GeScSbSe4 (I-4m2)

This crystal was modelled from GeBiSbTe4 (I-4m2; itself made from GeSb2Te4 by substitution) by replacing Te by Se, then replacing Bi by Sc.

How was it computed?
We optimised the atoms and lattice with plane-wave PBEsol in VASP, keeping the symmetry. For comparison we relaxed it with the machine-learned potential PET-OMat-S.

Computing times, on virtual CPUs of a shared server
Method | k-points | One run
PBEsol (VASP) | 9×9×9 | 4.3 min on 2 CPUs
PET-OMat-S | n/a | under 1 s on 1 CPU
One run is the wall time to compute the 7-atom cell from scratch, at fixed geometry with those k-points, plus any analysis of its bands, orbitals and charges, which differs between methods.

A machine-learned potential finds that this structure, once disturbed, distorts and gains at least 25 meV per atom.

What does the calculation predict?
Property | Method and value
Formation energy (eV/atom) | PBEsol gives −0.677, PET-OMat-S gives −0.662
Volume per atom (Å³) | PBEsol gives 24.25, PET-OMat-S gives 25.47

It has no band gap in PBEsol.

What is known of its stability?
At 0 K, PET-OMat-S finds it unstable, with imaginary vibration at the zone centre (down to 123i cm⁻¹).

Where are the atoms?
Tetragonal, I-4m2 (No. 119), with a = 5.551 Å, c = 11.016 Å
Ge 2a (0, 0, 0)
Sb 2b (0, 0, 1/2)
Se 4f (1/2, 0, 0.0056), 4e (0, 0, 0.2455)
Sc 2d (1/2, 0, 1/4)

Sc has 6 Se at 2.69 to 2.78 Å; Ge has 6 Se at 2.70 to 2.78 Å; Sb has 6 Se at 2.78 to 2.80 Å.